Relaxed structures: Ge7Si3

One point defect at a time was put into Ge7Si3: Si vacancy (site 3 of 3); Ge vacancy (site 1 of 7); Li interstitial. The perfect cell has 30 atoms. Its lattice was held, and the atoms relaxed.

A neutral Si vacancy (site 3 of 3) in Ge7Si3 (Cm), 30-atom cell, relaxed in PBEsol (GPAW):
29
Lattice="-5.9508 3.4357 0.0006 0.0006 6.8724 0.0003 1.9848 -1.1459 -16.1673" pbc="T T T"
Si 0.006 2.291 -16.078
Si -1.981 5.722 -16.078
Si -3.967 2.291 -15.415
Si 0.002 2.296 -13.751
Si -1.987 5.723 -13.75
Ge -2.184 1.261 -13.195
Ge -3.972 4.332 -13.201
Ge 0.214 4.711 -13.201
Si -2.019 1.166 -10.727
Si -3.967 4.53 -10.73
Si 0.044 4.607 -10.731
Ge -0.011 0.006 -9.88
Ge -1.963 3.445 -9.902
Ge -3.964 6.85 -9.902
Ge -0.012 0.007 -7.356
Ge -1.971 3.446 -7.386
Ge -3.969 6.857 -7.386
Ge -3.957 2.285 -6.5
Ge 0 2.304 -6.467
Ge -1.995 5.72 -6.466
Ge -3.95 2.28 -3.988
Ge -0.003 2.318 -3.963
Ge -2.009 5.716 -3.963
Ge -1.949 1.125 -3.07
Ge -4.01 4.554 -3.07
Ge 0.003 4.633 -3.07
Ge -1.888 1.09 -0.547
Ge -4.064 4.52 -0.546
Ge 0.005 4.696 -0.547

A neutral Ge vacancy (site 1 of 7) in Ge7Si3 (Cm), 30-atom cell, spin-polarized, relaxed in PBEsol (GPAW):
29
Lattice="-5.9508 3.4357 0.0006 0.0006 6.8724 0.0003 1.9848 -1.1459 -16.1673" pbc="T T T"
Si -3.979 2.297 -13.911
Si 0 2.263 -13.917
Si -1.959 5.741 -13.916
Ge -1.987 1.147 -13.084
Ge -3.951 4.585 -13.105
Ge 0.005 4.565 -13.106
Si -3.957 4.584 -10.658
Si 0.003 4.572 -10.659
Si -1.981 1.144 -10.634
Ge 0.014 -0.008 -9.843
Ge -1.975 3.443 -9.829
Ge -3.969 6.861 -9.829
Ge 0.004 -0.002 -7.34
Ge -1.983 3.444 -7.325
Ge -3.973 6.868 -7.324
Ge -3.946 2.278 -6.42
Ge -0.023 2.273 -6.409
Ge -1.98 5.755 -6.409
Ge -3.611 2.085 -3.909
Ge -0.395 2.068 -3.885
Ge -1.988 6.18 -3.885
Ge -3.97 4.589 -3.39
Ge -0.008 4.58 -3.39
Ge -1.978 1.142 -1.029
Ge -3.971 4.582 -0.898
Ge -0.002 4.584 -0.898
Si -0.01 0.006 -0.125
Si -1.984 3.417 -0.139
Si -3.951 6.882 -0.139

A neutral Li interstitial in Ge7Si3 (Cm), 30-atom cell, relaxed in PBEsol (GPAW):
31
Lattice="-5.9508 3.4357 0.0006 0.0006 6.8724 0.0003 1.9848 -1.1459 -16.1673" pbc="T T T"
Si -3.967 2.29 -16.109
Si -0.003 2.291 -16.099
Si -1.985 5.73 -16.098
Si -3.968 2.291 -13.772
Si -0.003 2.291 -13.757
Si -1.985 5.729 -13.757
Ge -1.992 1.15 -13.004
Ge -3.97 4.579 -13.006
Ge 0.001 4.586 -13.007
Si -2.024 1.168 -10.607
Si -3.965 4.533 -10.608
Si 0.043 4.604 -10.608
Ge -0.073 0.042 -9.813
Ge -1.913 3.479 -9.813
Ge -3.969 6.79 -9.812
Li -3.966 2.29 -8.901
Ge -0.002 0.001 -7.307
Ge -1.971 3.437 -7.306
Ge -3.962 6.86 -7.305
Ge 0.003 2.289 -6.469
Ge -1.98 5.726 -6.468
Ge -3.965 2.289 -6.372
Ge 0.005 2.287 -4.013
Ge -1.978 5.724 -4.013
Ge -3.963 2.288 -3.93
Ge -1.966 1.135 -3.162
Ge -3.964 4.599 -3.163
Ge -0.014 4.57 -3.163
Ge -1.984 1.145 -0.701
Ge -3.967 4.586 -0.702
Ge -0.004 4.579 -0.702
